Relaxed structures: W4S7Te

A uniaxial stress strained W4S7Te along [100]. Positive strain is tensile. Indices refer to the conventional cell of the ordered crystal (Cm). On the hexagonal axes of the simpler crystal in which S and Te aren't told apart, [100] is of the type <10-10>. The atoms and the rest of the lattice relaxed, so that the only stress is the imposed one.

W4S7Te (Cm), -1.6% uniaxial strain along [100], relaxed in PBE+D3(BJ) (VASP):
{"group": "Cm", "cell": {"a": 10.878, "b": 6.404, "c": 6.556, "beta": 106.08}, "sites": [["S", "2a", 0.2904, 0, 0.7504], ["S", "2a", 0.2907, 0.5, 0.7405], ["S", "2a", 0.3737, 0.5, 0.2425], ["S", "4b", 0.0403, 0.2472, 0.7429], ["S", "4b", 0.1234, 0.2505, 0.2415], ["Te", "2a", 0.3838, 0, 0.3042], ["W", "2a", 0.001, 0.5, 0.9911], ["W", "2a", 0.499, 0.5, 0.9936], ["W", "4b", 0.2483, 0.2541, 0.9922]]}

W4S7Te (Cm), -0.8% uniaxial strain along [100], relaxed in PBE+D3(BJ) (VASP):
{"group": "Cm", "cell": {"a": 10.967, "b": 6.393, "c": 6.545, "beta": 106.08}, "sites": [["S", "2a", 0.291, 0, 0.7509], ["S", "2a", 0.2913, 0.5, 0.7406], ["S", "2a", 0.3733, 0.5, 0.2422], ["S", "4b", 0.0408, 0.2472, 0.743], ["S", "4b", 0.1231, 0.2504, 0.2414], ["Te", "2a", 0.3834, 0, 0.3039], ["W", "2a", 0.001, 0.5, 0.9912], ["W", "2a", 0.4988, 0.5, 0.9935], ["W", "4b", 0.248, 0.2542, 0.9922]]}

W4S7Te (Cm), +0.8% uniaxial strain along [100], relaxed in PBE+D3(BJ) (VASP):
{"group": "Cm", "cell": {"a": 11.143, "b": 6.374, "c": 6.523, "beta": 106.14}, "sites": [["S", "2a", 0.1273, 0, 0.7584], ["S", "2a", 0.2078, 0, 0.2591], ["S", "2a", 0.2079, 0.5, 0.2483], ["S", "4b", 0.3774, 0.2498, 0.7586], ["S", "4b", 0.4583, 0.2529, 0.257], ["Te", "2a", 0.1172, 0.5, 0.6967], ["W", "2a", 0.0016, 0, 0.0065], ["W", "2a", 0.499, 0, 0.0087], ["W", "4b", 0.2526, 0.2457, 0.0078]]}

W4S7Te (Cm), +1.6% uniaxial strain along [100], relaxed in PBE+D3(BJ) (VASP):
{"group": "Cm", "cell": {"a": 11.232, "b": 6.365, "c": 6.513, "beta": 106.19}, "sites": [["S", "2a", 0.1276, 0, 0.7587], ["S", "2a", 0.2074, 0.5, 0.2479], ["S", "2a", 0.2075, 0, 0.2589], ["S", "4b", 0.3775, 0.2499, 0.7586], ["S", "4b", 0.458, 0.2529, 0.2569], ["Te", "2a", 0.1174, 0.5, 0.697], ["W", "2a", 0.0017, 0, 0.0066], ["W", "2a", 0.499, 0, 0.0087], ["W", "4b", 0.2529, 0.2456, 0.0078]]}

W4S7Te (Cm), +1.6% uniaxial strain along [100], other dimensions held, relaxed in PBE+D3(BJ) (VASP):
{"group": "Cm", "cell": {"a": 11.232, "b": 6.383, "c": 6.542, "beta": 106.34}, "sites": [["S", "2a", 0.1273, 0, 0.7597], ["S", "2a", 0.2077, 0.5, 0.2469], ["S", "2a", 0.2079, 0, 0.2578], ["S", "4b", 0.3772, 0.2499, 0.7597], ["S", "4b", 0.4584, 0.2529, 0.2558], ["Te", "2a", 0.117, 0.5, 0.6981], ["W", "2a", 0.0017, 0, 0.0066], ["W", "2a", 0.499, 0, 0.0086], ["W", "4b", 0.2529, 0.2456, 0.0078]]}
